Mg3Cu2Hg2P4 (P-3m1)

This crystal was derived from Mg3Cu2Zn2P4 (P-3m1) by replacing Zn by Hg.

The geometry is from r2SCAN (VASP, 500 eV cutoff) under symmetry constraints. Single-point runs followed with the hybrid HSE06 (VASP). Values from the machine-learned potential PET-OMat-S follow a separate relaxation.

Computing times, on virtual CPUs of a shared Intel Xeon server
Method | k-points | One run
r2SCAN (VASP) | 9×9×3 | not given
r2SCAN (GPAW) | 9×9×3 | 4.9 min on 8 CPUs
MN12-L (VASP) | 9×9×3 | not given
HSE06 (VASP) | 10×10×4 | not given
PET-OMat-S | n/a | under 1 s on 1 CPU
One run is the wall time to compute the 11-atom cell from scratch, at fixed geometry with those k-points, plus any analysis of its bands, orbitals and charges, which differs between methods. HSE06 (VASP) takes its exact exchange from every second k-point along each axis.

A machine-learned potential finds that this structure, once disturbed, distorts and gains at least 16 meV per atom. The formation energy's elemental references include orthorhombic P. HSE06 tends to make a metal's bands too wide and its moments too large, so a GGA is often nearer to measurement. The density of states is a broadened average over interpolated bands, and can be 20% or more from the value at the Fermi level itself.

Trigonal, P-3m1 (No. 164), with a = 3.991 Å, c = 14.105 Å
Mg 1a (0, 0, 0), 2c (0, 0, 0.2466)
P 2d (1/3, 2/3, 0.3396), 2d (2/3, 1/3, 0.1187)
Cu 2d (1/3, 2/3, 0.1370)
Hg 2d (2/3, 1/3, 0.4301)

Property | r2SCAN | HSE06 | PET-OMat-S
Formation energy (eV/atom) | −0.228 | n/a | −0.175
Volume per atom (Å³) | 17.69 | n/a | 18.04
Bulk modulus (GPa) | n/a | n/a | 72
Density of states within 0.4 eV of E_F (states/eV per atom) | 0.17 | 0.11 | n/a

It has no band gap in r2SCAN. It has none in HSE06 either.

At 0 K, PET-OMat-S finds it unstable, with imaginary vibration in a supercell of 44 atoms (down to 52i cm⁻¹).